Relaxed structures: TiFeO3

A uniaxial stress strained TiFeO3 along [0001]. Positive strain is tensile. The atoms and the rest of the lattice relaxed, so that the only stress is the imposed one.

TiFeO3 (R-3), -1% uniaxial strain along [0001], spin-polarized, relaxed in PBEsol (Quantum ESPRESSO):
{"group": "R-3", "cell": {"a": 5.038, "c": 13.729}, "sites": [["Fe", "6c", 0, 0, 0.1483], ["O", "18f", 0.0131, 0.316, 0.253], ["Ti", "6c", 0, 0, 0.3515]]}

TiFeO3 (R-3), +1% uniaxial strain along [0001], spin-polarized, relaxed in PBEsol (Quantum ESPRESSO):
{"group": "R-3", "cell": {"a": 5.011, "c": 14.007}, "sites": [["Fe", "6c", 0, 0, 0.1496], ["O", "18f", 0.0131, 0.6969, 0.2534], ["Ti", "6c", 0, 0, 0.3515]]}

TiFeO3 (R-3), +2% uniaxial strain along [0001], spin-polarized, relaxed in PBEsol (Quantum ESPRESSO):
{"group": "R-3", "cell": {"a": 4.997, "c": 14.145}, "sites": [["Fe", "6c", 0, 0, 0.1503], ["O", "18f", 0.013, 0.3163, 0.2536], ["Ti", "6c", 0, 0, 0.3515]]}

TiFeO3 (R-3), +2% uniaxial strain along [0001], other dimensions held, spin-polarized, relaxed in PBEsol (Quantum ESPRESSO):
{"group": "R-3", "cell": {"a": 5.024, "c": 14.145}, "sites": [["Fe", "6c", 0, 0, 0.15], ["O", "18f", 0.0138, 0.6975, 0.2537], ["Ti", "6c", 0, 0, 0.3517]]}
